Relaxed structures: GaAs

In GaAs, one As atom in 16 was replaced by Ge, Se or Sn. All runs used one cell of 32 atoms, in which the atoms and the lattice relaxed.

Ge substituting for As in GaAs (F-43m), 1 in 16, relaxed in PBEsol (GPAW):
{"group": "I-43m", "cell": {"a": 11.382}, "sites": [["As", "6b", 0, 0, 0.5], ["As", "24g", 0.0009, 0.2502, 0.2502], ["Ga", "8c", 0.123, 0.123, 0.123], ["Ga", "24g", 0.1247, 0.1247, 0.6256], ["Ge", "2a", 0, 0, 0]]}

Se substituting for As in GaAs (F-43m), 1 in 16, relaxed in PBEsol (GPAW):
{"group": "I-43m", "cell": {"a": 11.428}, "sites": [["As", "6b", 0, 0, 0.5], ["As", "24g", 0.0013, 0.2504, 0.7496], ["Ga", "8c", 0.1297, 0.1297, 0.1297], ["Ga", "24g", 0.1244, 0.3751, 0.3751], ["Se", "2a", 0, 0, 0]]}

Sn substituting for As in GaAs (F-43m), 1 in 16, relaxed in PBEsol (GPAW):
{"group": "I-43m", "cell": {"a": 11.435}, "sites": [["As", "6b", 0, 0, 0.5], ["As", "24g", 0.0006, 0.2519, 0.2519], ["Ga", "8c", 0.1295, 0.1295, 0.1295], ["Ga", "24g", 0.1238, 0.1238, 0.6254], ["Sn", "2a", 0, 0, 0]]}
